Relaxed structures: AgTaO3

Superlattices of AgTaO3 and LiTaO3 were built with (0001) interfaces. Each has n planes of Ag and then n of Li, and n was varied. Indices refer to the conventional cell of the ordered crystal (R-3c). Each stands free: its atoms and lattice relaxed, so the two kinds of layer share one in-plane lattice. The two pure crystals are given unstrained, in the same structure.

LiAgTa2O6 (R32), 1 + 1 superlattice, unstable to distortion according to a learned potential, relaxed in PBEsol (Quantum ESPRESSO):
{"group": "R32", "cell": {"a": 5.348, "c": 13.78}, "sites": [["Ag", "3b", 0, 0, 0.5], ["Li", "3a", 0, 0, 0], ["O", "9d", 0, 0.3895, 0], ["O", "9e", 0, 0.5738, 0.5], ["Ta", "6c", 0, 0, 0.2521]]}
